Relaxed structures: Nb3Sb

Hydrostatic pressure was applied to Nb3Sb. The atoms and the lattice relaxed at each pressure.

Nb3Sb (Pm-3n), at 2 GPa, relaxed in r2SCAN (VASP):
{"group": "Pm-3n", "cell": {"a": 5.259}, "sites": [["Nb", "6c", 0, 0.5, 0.25], ["Sb", "2a", 0, 0, 0]]}

Nb3Sb (Pm-3n), at 2 GPa, relaxed in PBEsol (VASP):
{"group": "Pm-3n", "cell": {"a": 5.216}, "sites": [["Nb", "6c", 0, 0.5, 0.25], ["Sb", "2a", 0, 0, 0]]}

Nb3Sb (Pm-3n), at 2 GPa, relaxed in LDA (Quantum ESPRESSO):
{"group": "Pm-3n", "cell": {"a": 5.185}, "sites": [["Nb", "6c", 0, 0.5, 0.25], ["Sb", "2a", 0, 0, 0]]}

Nb3Sb (Pm-3n), at 2 GPa, relaxed in OFR2 (VASP):
{"group": "Pm-3n", "cell": {"a": 5.23}, "sites": [["Nb", "6c", 0, 0.5, 0.25], ["Sb", "2a", 0, 0, 0]]}

Nb3Sb (Pm-3n), at 4 GPa, relaxed in r2SCAN (VASP):
{"group": "Pm-3n", "cell": {"a": 5.241}, "sites": [["Nb", "6c", 0, 0.5, 0.25], ["Sb", "2a", 0, 0, 0]]}

Nb3Sb (Pm-3n), at 4 GPa, relaxed in PBEsol (VASP):
{"group": "Pm-3n", "cell": {"a": 5.199}, "sites": [["Nb", "6c", 0, 0.5, 0.25], ["Sb", "2a", 0, 0, 0]]}

Nb3Sb (Pm-3n), at 4 GPa, relaxed in LDA (Quantum ESPRESSO):
{"group": "Pm-3n", "cell": {"a": 5.169}, "sites": [["Nb", "6c", 0, 0.5, 0.25], ["Sb", "2a", 0, 0, 0]]}

Nb3Sb (Pm-3n), at 4 GPa, relaxed in OFR2 (VASP):
{"group": "Pm-3n", "cell": {"a": 5.213}, "sites": [["Nb", "6c", 0, 0.5, 0.25], ["Sb", "2a", 0, 0, 0]]}

Nb3Sb (Pm-3n), at 8 GPa, relaxed in r2SCAN (VASP):
{"group": "Pm-3n", "cell": {"a": 5.207}, "sites": [["Nb", "6c", 0, 0.5, 0.25], ["Sb", "2a", 0, 0, 0]]}

Nb3Sb (Pm-3n), at 8 GPa, relaxed in PBEsol (VASP):
{"group": "Pm-3n", "cell": {"a": 5.167}, "sites": [["Nb", "6c", 0, 0.5, 0.25], ["Sb", "2a", 0, 0, 0]]}

Nb3Sb (Pm-3n), at 8 GPa, relaxed in LDA (Quantum ESPRESSO):
{"group": "Pm-3n", "cell": {"a": 5.138}, "sites": [["Nb", "6c", 0, 0.5, 0.25], ["Sb", "2a", 0, 0, 0]]}

Nb3Sb (Pm-3n), at 8 GPa, relaxed in OFR2 (VASP):
{"group": "Pm-3n", "cell": {"a": 5.18}, "sites": [["Nb", "6c", 0, 0.5, 0.25], ["Sb", "2a", 0, 0, 0]]}
